Relaxed structures: C23H11F5O2S2

In C23H11F5O2S2, every O atom was replaced by Se or Te. Each began in the structure of C23H11F5O2S2, and the atoms and the lattice relaxed within its symmetry.

C23H11F5Se2S2 (P-1), relaxed in r2SCAN+D3(BJ) (our DFT code):
{"group": "P-1", "cell": {"a": 8.544, "b": 10.306, "c": 12.44, "alpha": 110.98, "beta": 97.72, "gamma": 92.77}, "sites": [["C", "2i", 0.0023, 0.1355, 0.3838], ["C", "2i", 0.0031, 0.9742, 0.1891], ["C", "2i", 0.0527, 0.0166, 0.3083], ["C", "2i", 0.1003, 0.9485, 0.8521], ["C", "2i", 0.102, 0.7821, 0.6535], ["C", "2i", 0.1434, 0.5619, 0.1139], ["C", "2i", 0.1508, 0.8303, 0.7748], ["C", "2i", 0.1547, 0.6318, 0.4527], ["C", "2i", 0.1597, 0.6623, 0.5713], ["C", "2i", 0.2265, 0.5118, 0.3994], ["C", "2i", 0.2619, 0.434, 0.2796], ["C", "2i", 0.2763, 0.6565, 0.2047], ["C", "2i", 0.2838, 0.4472, 0.4756], ["C", "2i", 0.3067, 0.1905, 0.733], ["C", "2i", 0.3284, 0.3079, 0.2933], ["C", "2i", 0.3312, 0.2662, 0.8527], ["C", "2i", 0.3481, 0.3224, 0.4104], ["C", "2i", 0.3774, 0.0683, 0.688], ["C", "2i", 0.3854, 0.1876, 0.2217], ["C", "2i", 0.4288, 0.2192, 0.9269], ["C", "2i", 0.4513, 0.11, 0.2835], ["C", "2i", 0.4753, 0.0189, 0.7616], ["C", "2i", 0.4995, 0.9025, 0.1177], ["F", "2i", 0.0516, 0.8596, 0.1168], ["F", "2i", 0.0578, 0.1685, 0.4973], ["F", "2i", 0.1472, 0.9406, 0.3504], ["F", "2i", 0.1551, 0.9899, 0.9658], ["F", "2i", 0.2557, 0.7647, 0.8209], ["H", "2i", 0.0387, 0.6169, 0.109], ["H", "2i", 0.1012, 0.6949, 0.4082], ["H", "2i", 0.1803, 0.5221, 0.0286], ["H", "2i", 0.2319, 0.2267, 0.6745], ["H", "2i", 0.2355, 0.7188, 0.2843], ["H", "2i", 0.2765, 0.3619, 0.8875], ["H", "2i", 0.3365, 0.7263, 0.1715], ["H", "2i", 0.3546, 0.0099, 0.5946], ["H", "2i", 0.3813, 0.1583, 0.1288], ["H", "2i", 0.4204, 0.9354, 0.059], ["H", "2i", 0.4514, 0.2802, 0.0197], ["S", "2i", 0.2533, 0.5373, 0.6143], ["S", "2i", 0.4417, 0.1894, 0.4323], ["Se", "2i", 0.0803, 0.3985, 0.1525], ["Se", "2i", 0.4332, 0.5435, 0.2437]]}

C23H11F5Se2S2 (P-1), relaxed in HSE06+D3(BJ) (our DFT code):
{"group": "P-1", "cell": {"a": 8.662, "b": 10.28, "c": 12.524, "alpha": 111.22, "beta": 98.22, "gamma": 92.28}, "sites": [["C", "2i", 0.0021, 0.8638, 0.6162], ["C", "2i", 0.0027, 0.0249, 0.8102], ["C", "2i", 0.0471, 0.017, 0.3081], ["C", "2i", 0.1044, 0.9465, 0.8507], ["C", "2i", 0.1051, 0.7809, 0.653], ["C", "2i", 0.1456, 0.5572, 0.1146], ["C", "2i", 0.1536, 0.8278, 0.7734], ["C", "2i", 0.1588, 0.6319, 0.4538], ["C", "2i", 0.1623, 0.6606, 0.5708], ["C", "2i", 0.2294, 0.511, 0.4003], ["C", "2i", 0.2639, 0.4336, 0.2812], ["C", "2i", 0.2768, 0.6532, 0.2039], ["C", "2i", 0.2845, 0.4453, 0.4751], ["C", "2i", 0.3098, 0.1936, 0.7322], ["C", "2i", 0.3302, 0.3069, 0.2944], ["C", "2i", 0.3337, 0.2696, 0.851], ["C", "2i", 0.3486, 0.32, 0.4098], ["C", "2i", 0.3798, 0.071, 0.6878], ["C", "2i", 0.387, 0.1863, 0.2227], ["C", "2i", 0.4301, 0.2227, 0.9252], ["C", "2i", 0.4508, 0.1079, 0.2838], ["C", "2i", 0.4765, 0.0219, 0.7613], ["C", "2i", 0.4988, 0.8992, 0.119], ["F", "2i", 0.0442, 0.8606, 0.1176], ["F", "2i", 0.0529, 0.1689, 0.4959], ["F", "2i", 0.1407, 0.941, 0.3494], ["F", "2i", 0.1576, 0.9864, 0.9633], ["F", "2i", 0.2551, 0.7604, 0.8184], ["H", "2i", 0.0422, 0.6126, 0.1083], ["H", "2i", 0.1072, 0.6963, 0.41], ["H", "2i", 0.1815, 0.5149, 0.0299], ["H", "2i", 0.2355, 0.2295, 0.6736], ["H", "2i", 0.2366, 0.7187, 0.2822], ["H", "2i", 0.279, 0.3656, 0.8853], ["H", "2i", 0.3362, 0.7205, 0.1693], ["H", "2i", 0.3576, 0.0124, 0.5949], ["H", "2i", 0.3832, 0.1576, 0.1304], ["H", "2i", 0.4207, 0.9324, 0.0603], ["H", "2i", 0.4516, 0.2837, 0.0177], ["S", "2i", 0.2529, 0.5341, 0.6123], ["S", "2i", 0.4405, 0.1861, 0.4308], ["Se", "2i", 0.0841, 0.3977, 0.156], ["Se", "2i", 0.4305, 0.5412, 0.2456]]}

C23H11F5Se2S2 (P-1), relaxed in PBEsol+D3 (SIESTA):
{"group": "P-1", "cell": {"a": 8.25, "b": 10.273, "c": 12.248, "alpha": 110.49, "beta": 96.98, "gamma": 94.58}, "sites": [["C", "2i", 0.0071, 0.9681, 0.1843], ["C", "2i", 0.0098, 0.1372, 0.3836], ["C", "2i", 0.0597, 0.0142, 0.3076], ["C", "2i", 0.0967, 0.7799, 0.6566], ["C", "2i", 0.1005, 0.9546, 0.8597], ["C", "2i", 0.1421, 0.5662, 0.1164], ["C", "2i", 0.1451, 0.6245, 0.4511], ["C", "2i", 0.1501, 0.8322, 0.7814], ["C", "2i", 0.1548, 0.658, 0.5742], ["C", "2i", 0.2236, 0.5058, 0.3984], ["C", "2i", 0.261, 0.4283, 0.2767], ["C", "2i", 0.2815, 0.6608, 0.2105], ["C", "2i", 0.2883, 0.4453, 0.4796], ["C", "2i", 0.2932, 0.2002, 0.7375], ["C", "2i", 0.3252, 0.2777, 0.8609], ["C", "2i", 0.33, 0.3028, 0.2916], ["C", "2i", 0.3553, 0.3196, 0.4132], ["C", "2i", 0.3629, 0.075, 0.6888], ["C", "2i", 0.3885, 0.1812, 0.2187], ["C", "2i", 0.4297, 0.2297, 0.9355], ["C", "2i", 0.4597, 0.1056, 0.2845], ["C", "2i", 0.4672, 0.0247, 0.7629], ["C", "2i", 0.4997, 0.8947, 0.1127], ["F", "2i", 0.0551, 0.8513, 0.1118], ["F", "2i", 0.065, 0.1711, 0.5002], ["F", "2i", 0.1534, 0.9381, 0.3532], ["F", "2i", 0.1602, 0.9999, 0.9758], ["F", "2i", 0.2601, 0.7685, 0.8295], ["H", "2i", 0.0302, 0.6217, 0.1137], ["H", "2i", 0.083, 0.6854, 0.403], ["H", "2i", 0.1821, 0.5323, 0.027], ["H", "2i", 0.2123, 0.2378, 0.6778], ["H", "2i", 0.2389, 0.7199, 0.2956], ["H", "2i", 0.2704, 0.377, 0.899], ["H", "2i", 0.334, 0.015, 0.5911], ["H", "2i", 0.347, 0.738, 0.1788], ["H", "2i", 0.3813, 0.1488, 0.121], ["H", "2i", 0.4129, 0.9285, 0.0532], ["H", "2i", 0.4593, 0.2939, 0.0324], ["S", "2i", 0.2578, 0.5385, 0.6215], ["S", "2i", 0.4553, 0.1882, 0.4368], ["Se", "2i", 0.0741, 0.3927, 0.1465], ["Se", "2i", 0.4445, 0.5462, 0.2443]]}

C23H11F5Te2S2 (P-1), relaxed in LDA (VASP):
{"group": "P-1", "cell": {"a": 8.22, "b": 10.428, "c": 12.304, "alpha": 111.35, "beta": 96.28, "gamma": 93.89}, "sites": [["C", "2i", 0.0087, 0.1389, 0.3861], ["C", "2i", 0.013, 0.9765, 0.1902], ["C", "2i", 0.0622, 0.021, 0.3105], ["C", "2i", 0.0952, 0.9508, 0.8522], ["C", "2i", 0.0988, 0.7826, 0.6524], ["C", "2i", 0.1487, 0.8337, 0.7745], ["C", "2i", 0.1503, 0.5744, 0.104], ["C", "2i", 0.155, 0.6305, 0.4508], ["C", "2i", 0.1593, 0.6642, 0.5709], ["C", "2i", 0.2292, 0.5116, 0.3981], ["C", "2i", 0.2654, 0.4324, 0.2787], ["C", "2i", 0.2786, 0.6693, 0.2005], ["C", "2i", 0.2866, 0.4508, 0.4767], ["C", "2i", 0.2966, 0.178, 0.7318], ["C", "2i", 0.3185, 0.2542, 0.8528], ["C", "2i", 0.3315, 0.3098, 0.2925], ["C", "2i", 0.3512, 0.3267, 0.4117], ["C", "2i", 0.3733, 0.0592, 0.6867], ["C", "2i", 0.3858, 0.1879, 0.2205], ["C", "2i", 0.4206, 0.2112, 0.9277], ["C", "2i", 0.4509, 0.1131, 0.284], ["C", "2i", 0.474, 0.0134, 0.7611], ["C", "2i", 0.4979, 0.0931, 0.8829], ["F", "2i", 0.0625, 0.1743, 0.5012], ["F", "2i", 0.0665, 0.8633, 0.1179], ["F", "2i", 0.1525, 0.9953, 0.967], ["F", "2i", 0.1579, 0.947, 0.3536], ["F", "2i", 0.2606, 0.7731, 0.821], ["H", "2i", 0.0401, 0.627, 0.095], ["H", "2i", 0.0992, 0.6914, 0.4042], ["H", "2i", 0.1983, 0.5365, 0.0187], ["H", "2i", 0.2163, 0.21, 0.6714], ["H", "2i", 0.2292, 0.723, 0.2828], ["H", "2i", 0.2549, 0.3464, 0.8895], ["H", "2i", 0.3407, 0.7485, 0.1741], ["H", "2i", 0.3523, 0.9992, 0.5912], ["H", "2i", 0.3809, 0.1549, 0.1248], ["H", "2i", 0.419, 0.9377, 0.0571], ["H", "2i", 0.4418, 0.2743, 0.0227], ["S", "2i", 0.2543, 0.5441, 0.6164], ["S", "2i", 0.4432, 0.1955, 0.4341], ["Te", "2i", 0.0651, 0.3934, 0.1384], ["Te", "2i", 0.4659, 0.5552, 0.2407]]}

C23H11F5Te2S2 (P-1), relaxed in BEEF-vdW (VASP):
{"group": "P-1", "cell": {"a": 9.001, "b": 10.83, "c": 13.023, "alpha": 68.74, "beta": 82.76, "gamma": 89.09}, "sites": [["C", "2i", 0.0024, 0.9852, 0.8018], ["C", "2i", 0.0076, 0.866, 0.3868], ["C", "2i", 0.0463, 0.0207, 0.6882], ["C", "2i", 0.0988, 0.9362, 0.1619], ["C", "2i", 0.1096, 0.7822, 0.3545], ["C", "2i", 0.1522, 0.8237, 0.2386], ["C", "2i", 0.156, 0.5641, 0.8992], ["C", "2i", 0.1671, 0.6654, 0.4354], ["C", "2i", 0.1732, 0.6402, 0.5475], ["C", "2i", 0.236, 0.5178, 0.6014], ["C", "2i", 0.2722, 0.44, 0.716], ["C", "2i", 0.2751, 0.6555, 0.8141], ["C", "2i", 0.2773, 0.4486, 0.5305], ["C", "2i", 0.3055, 0.1701, 0.2784], ["C", "2i", 0.3191, 0.2431, 0.1642], ["C", "2i", 0.3328, 0.3155, 0.7036], ["C", "2i", 0.3392, 0.3255, 0.5928], ["C", "2i", 0.3836, 0.0538, 0.3191], ["C", "2i", 0.3914, 0.1968, 0.7712], ["C", "2i", 0.414, 0.1997, 0.0913], ["C", "2i", 0.4454, 0.1176, 0.7122], ["C", "2i", 0.4781, 0.0076, 0.2467], ["C", "2i", 0.4933, 0.0842, 0.1318], ["F", "2i", 0.0445, 0.1623, 0.504], ["F", "2i", 0.0546, 0.8747, 0.875], ["F", "2i", 0.1421, 0.9439, 0.6504], ["F", "2i", 0.1484, 0.9712, 0.0522], ["F", "2i", 0.2541, 0.7542, 0.1964], ["H", "2i", 0.0569, 0.6192, 0.9111], ["H", "2i", 0.1345, 0.7086, 0.5873], ["H", "2i", 0.1983, 0.5146, 0.9784], ["H", "2i", 0.2299, 0.7192, 0.7399], ["H", "2i", 0.233, 0.203, 0.3357], ["H", "2i", 0.2567, 0.3326, 0.1328], ["H", "2i", 0.3297, 0.7177, 0.849], ["H", "2i", 0.3682, 0.9972, 0.4078], ["H", "2i", 0.3985, 0.1707, 0.8587], ["H", "2i", 0.4279, 0.2577, 0.0031], ["H", "2i", 0.4311, 0.9461, 0.9258], ["S", "2i", 0.24, 0.5335, 0.3984], ["S", "2i", 0.4211, 0.1916, 0.5715], ["Te", "2i", 0.0781, 0.4084, 0.8457], ["Te", "2i", 0.4495, 0.5418, 0.7632]]}

C23H11F5Te2S2 (P-1), relaxed in r2SCAN+D3(BJ) (our DFT code):
{"group": "P-1", "cell": {"a": 8.529, "b": 10.627, "c": 12.735, "alpha": 111.84, "beta": 96.64, "gamma": 92.37}, "sites": [["C", "2i", 0.005, 0.137, 0.3862], ["C", "2i", 0.0125, 0.9803, 0.1946], ["C", "2i", 0.0594, 0.0218, 0.3111], ["C", "2i", 0.0933, 0.9462, 0.8447], ["C", "2i", 0.101, 0.7841, 0.6492], ["C", "2i", 0.1478, 0.8319, 0.7678], ["C", "2i", 0.1523, 0.5689, 0.1041], ["C", "2i", 0.1609, 0.6668, 0.5678], ["C", "2i", 0.1612, 0.6363, 0.4521], ["C", "2i", 0.2305, 0.5162, 0.3989], ["C", "2i", 0.2668, 0.4372, 0.2819], ["C", "2i", 0.2774, 0.6637, 0.1963], ["C", "2i", 0.2815, 0.4525, 0.4732], ["C", "2i", 0.3018, 0.1695, 0.7286], ["C", "2i", 0.3196, 0.2443, 0.8459], ["C", "2i", 0.3307, 0.3141, 0.2949], ["C", "2i", 0.3454, 0.3292, 0.4096], ["C", "2i", 0.3792, 0.0526, 0.6852], ["C", "2i", 0.3871, 0.1941, 0.2248], ["C", "2i", 0.4184, 0.2022, 0.9192], ["C", "2i", 0.4478, 0.1183, 0.2854], ["C", "2i", 0.4765, 0.0073, 0.7581], ["C", "2i", 0.4963, 0.0858, 0.8763], ["F", "2i", 0.058, 0.1704, 0.4971], ["F", "2i", 0.0657, 0.8699, 0.1227], ["F", "2i", 0.1466, 0.9872, 0.9557], ["F", "2i", 0.155, 0.9485, 0.3509], ["F", "2i", 0.2552, 0.7699, 0.8118], ["H", "2i", 0.0483, 0.6219, 0.0941], ["H", "2i", 0.113, 0.6994, 0.4093], ["H", "2i", 0.1979, 0.5264, 0.0228], ["H", "2i", 0.2262, 0.2013, 0.6706], ["H", "2i", 0.2294, 0.7207, 0.2739], ["H", "2i", 0.2575, 0.3345, 0.8799], ["H", "2i", 0.3357, 0.7358, 0.1675], ["H", "2i", 0.3612, 0.9943, 0.5939], ["H", "2i", 0.3872, 0.164, 0.1339], ["H", "2i", 0.4248, 0.9439, 0.0658], ["H", "2i", 0.4362, 0.2628, 0.0101], ["S", "2i", 0.2471, 0.5425, 0.609], ["S", "2i", 0.4338, 0.1979, 0.4311], ["Te", "2i", 0.0697, 0.3991, 0.1462], ["Te", "2i", 0.4577, 0.5507, 0.2407]]}

C23H11F5Te2S2 (P-1), relaxed in HSE06+D3(BJ) (our DFT code):
{"group": "P-1", "cell": {"a": 8.597, "b": 10.607, "c": 12.707, "alpha": 111.79, "beta": 97.12, "gamma": 91.73}, "sites": [["C", "2i", 0.0021, 0.1375, 0.3867], ["C", "2i", 0.0083, 0.9807, 0.1951], ["C", "2i", 0.0557, 0.0219, 0.3117], ["C", "2i", 0.0964, 0.9448, 0.8443], ["C", "2i", 0.1028, 0.7832, 0.6491], ["C", "2i", 0.1496, 0.8299, 0.7675], ["C", "2i", 0.1535, 0.5671, 0.1038], ["C", "2i", 0.1625, 0.6652, 0.5676], ["C", "2i", 0.1641, 0.6363, 0.4526], ["C", "2i", 0.233, 0.5156, 0.3994], ["C", "2i", 0.2692, 0.4373, 0.2825], ["C", "2i", 0.2776, 0.6618, 0.1953], ["C", "2i", 0.2824, 0.4511, 0.4733], ["C", "2i", 0.3042, 0.1734, 0.7284], ["C", "2i", 0.323, 0.2481, 0.8456], ["C", "2i", 0.3331, 0.3138, 0.2956], ["C", "2i", 0.3467, 0.3276, 0.4096], ["C", "2i", 0.3803, 0.0557, 0.6851], ["C", "2i", 0.3893, 0.1934, 0.2253], ["C", "2i", 0.4213, 0.2053, 0.9189], ["C", "2i", 0.4484, 0.117, 0.2858], ["C", "2i", 0.477, 0.0098, 0.758], ["C", "2i", 0.4978, 0.0881, 0.8759], ["F", "2i", 0.0546, 0.1703, 0.4972], ["F", "2i", 0.0603, 0.8706, 0.1233], ["F", "2i", 0.1487, 0.9848, 0.9548], ["F", "2i", 0.1506, 0.9485, 0.3515], ["F", "2i", 0.254, 0.7661, 0.8114], ["H", "2i", 0.05, 0.6206, 0.0932], ["H", "2i", 0.117, 0.7004, 0.4099], ["H", "2i", 0.1981, 0.5237, 0.0223], ["H", "2i", 0.229, 0.2058, 0.6701], ["H", "2i", 0.23, 0.7206, 0.2724], ["H", "2i", 0.2617, 0.339, 0.8794], ["H", "2i", 0.3351, 0.7324, 0.1654], ["H", "2i", 0.362, 0.9974, 0.5936], ["H", "2i", 0.3897, 0.1638, 0.1343], ["H", "2i", 0.4237, 0.9425, 0.0661], ["H", "2i", 0.4395, 0.2658, 0.01], ["S", "2i", 0.2465, 0.5398, 0.6084], ["S", "2i", 0.4339, 0.1955, 0.4308], ["Te", "2i", 0.074, 0.4, 0.1476], ["Te", "2i", 0.4556, 0.5491, 0.2417]]}
